Relaxed structures: ZrTe2S6

Biaxial strain was applied to ZrTe2S6 in the (001) plane. Positive strain is tensile. Indices refer to the conventional cell of the ordered crystal (C2/m). The atoms and the rest of the lattice relaxed, so that the only stress is the imposed one.

ZrTe2S6 (C2/m), relaxed in rVV10:
{"group": "C2/m", "cell": {"a": 11.98, "b": 3.807, "c": 10.725, "beta": 113.02}, "sites": [["S", "4i", 0.0084, 0, 0.7614], ["S", "4i", 0.16, 0.5, 0.5834], ["S", "4i", 0.1628, 0.5, 0.08], ["Te", "4i", 0.1664, 0.5, 0.3305], ["Zr", "2a", 0, 0, 0]]}

ZrTe2S6 (C2/m), relaxed in HSE06+D3(BJ):
{"group": "C2/m", "cell": {"a": 11.68, "b": 3.698, "c": 10.404, "beta": 113.0}, "sites": [["S", "4i", 0.0075, 0, 0.7593], ["S", "4i", 0.1621, 0.5, 0.5865], ["S", "4i", 0.1657, 0.5, 0.083], ["Te", "4i", 0.167, 0.5, 0.3304], ["Zr", "2a", 0, 0, 0]]}

ZrTe2S6 (C2/m), -1% biaxial strain in the (001) plane, relaxed in r2SCAN+D3(BJ):
{"group": "C2/m", "cell": {"a": 11.937, "b": 3.71, "c": 10.646, "beta": 113.66}, "sites": [["S", "4i", 0.0068, 0, 0.7615], ["S", "4i", 0.1613, 0.5, 0.5819], ["S", "4i", 0.1638, 0.5, 0.0843], ["Te", "4i", 0.1665, 0.5, 0.3311], ["Zr", "2a", 0, 0, 0]]}

ZrTe2S6 (C2/m), -1% biaxial strain in the (001) plane, relaxed in rVV10:
{"group": "C2/m", "cell": {"a": 11.861, "b": 3.769, "c": 10.778, "beta": 112.97}, "sites": [["S", "4i", 0.0107, 0, 0.7631], ["S", "4i", 0.1574, 0.5, 0.5804], ["S", "4i", 0.1649, 0.5, 0.0818], ["Te", "4i", 0.1661, 0.5, 0.3308], ["Zr", "2a", 0, 0, 0]]}

ZrTe2S6 (C2/m), -1% biaxial strain in the (001) plane, relaxed in HSE06+D3(BJ):
{"group": "C2/m", "cell": {"a": 11.569, "b": 3.661, "c": 10.446, "beta": 112.91}, "sites": [["S", "4i", 0.0095, 0, 0.7608], ["S", "4i", 0.1594, 0.5, 0.5837], ["S", "4i", 0.1677, 0.5, 0.0847], ["Te", "4i", 0.1668, 0.5, 0.3307], ["Zr", "2a", 0, 0, 0]]}

ZrTe2S6 (C2/m), -2% biaxial strain in the (001) plane, relaxed in r2SCAN+D3(BJ):
{"group": "C2/m", "cell": {"a": 11.817, "b": 3.673, "c": 10.679, "beta": 113.48}, "sites": [["S", "4i", 0.0089, 0, 0.7629], ["S", "4i", 0.1589, 0.5, 0.5797], ["S", "4i", 0.1659, 0.5, 0.0858], ["Te", "4i", 0.1663, 0.5, 0.3313], ["Zr", "2a", 0, 0, 0]]}

ZrTe2S6 (C2/m), -2% biaxial strain in the (001) plane, relaxed in rVV10:
{"group": "C2/m", "cell": {"a": 11.741, "b": 3.731, "c": 10.823, "beta": 112.81}, "sites": [["S", "4i", 0.0129, 0, 0.7647], ["S", "4i", 0.1551, 0.5, 0.5782], ["S", "4i", 0.1669, 0.5, 0.0834], ["Te", "4i", 0.1657, 0.5, 0.3309], ["Zr", "2a", 0, 0, 0]]}

ZrTe2S6 (C2/m), -2% biaxial strain in the (001) plane, relaxed in HSE06+D3(BJ):
{"group": "C2/m", "cell": {"a": 11.452, "b": 3.624, "c": 10.481, "beta": 112.74}, "sites": [["S", "4i", 0.0116, 0, 0.762], ["S", "4i", 0.1568, 0.5, 0.581], ["S", "4i", 0.1697, 0.5, 0.0861], ["Te", "4i", 0.1665, 0.5, 0.3311], ["Zr", "2a", 0, 0, 0]]}

ZrTe2S6 (C2/m), -3% biaxial strain in the (001) plane, relaxed in r2SCAN+D3(BJ):
{"group": "C2/m", "cell": {"a": 11.697, "b": 3.635, "c": 10.706, "beta": 113.23}, "sites": [["S", "4i", 0.011, 0, 0.764], ["S", "4i", 0.1565, 0.5, 0.5776], ["S", "4i", 0.1678, 0.5, 0.087], ["Te", "4i", 0.1661, 0.5, 0.3315], ["Zr", "2a", 0, 0, 0]]}

ZrTe2S6 (C2/m), -3% biaxial strain in the (001) plane, relaxed in rVV10:
{"group": "C2/m", "cell": {"a": 11.621, "b": 3.693, "c": 10.857, "beta": 112.53}, "sites": [["S", "4i", 0.015, 0, 0.7658], ["S", "4i", 0.1528, 0.5, 0.576], ["S", "4i", 0.1688, 0.5, 0.0846], ["Te", "4i", 0.1654, 0.5, 0.3311], ["Zr", "2a", 0, 0, 0]]}

ZrTe2S6 (C2/m), -3% biaxial strain in the (001) plane, relaxed in HSE06+D3(BJ):
{"group": "C2/m", "cell": {"a": 11.335, "b": 3.587, "c": 10.516, "beta": 112.52}, "sites": [["S", "4i", 0.0136, 0, 0.7631], ["S", "4i", 0.1543, 0.5, 0.5783], ["S", "4i", 0.1716, 0.5, 0.0873], ["Te", "4i", 0.1662, 0.5, 0.3314], ["Zr", "2a", 0, 0, 0]]}

ZrTe2S6 (C2/m), -3% biaxial strain in the (001) plane, other dimensions held, relaxed in r2SCAN+D3(BJ):
{"group": "C2/m", "cell": {"a": 11.696, "b": 3.635, "c": 10.554, "beta": 113.1}, "sites": [["S", "4i", 0.0104, 0, 0.7613], ["S", "4i", 0.1568, 0.5, 0.5805], ["S", "4i", 0.1676, 0.5, 0.0848], ["Te", "4i", 0.1664, 0.5, 0.3316], ["Zr", "2a", 0, 0, 0]]}

ZrTe2S6 (C2/m), -3% biaxial strain in the (001) plane, other dimensions held, relaxed in rVV10:
{"group": "C2/m", "cell": {"a": 11.621, "b": 3.693, "c": 10.676, "beta": 112.4}, "sites": [["S", "4i", 0.0144, 0, 0.7629], ["S", "4i", 0.1534, 0.5, 0.5796], ["S", "4i", 0.1686, 0.5, 0.0823], ["Te", "4i", 0.1658, 0.5, 0.3312], ["Zr", "2a", 0, 0, 0]]}

ZrTe2S6 (C2/m), -3% biaxial strain in the (001) plane, other dimensions held, relaxed in HSE06+D3(BJ):
{"group": "C2/m", "cell": {"a": 11.335, "b": 3.587, "c": 10.36, "beta": 112.4}, "sites": [["S", "4i", 0.013, 0, 0.7604], ["S", "4i", 0.1546, 0.5, 0.5815], ["S", "4i", 0.1714, 0.5, 0.085], ["Te", "4i", 0.1667, 0.5, 0.3315], ["Zr", "2a", 0, 0, 0]]}
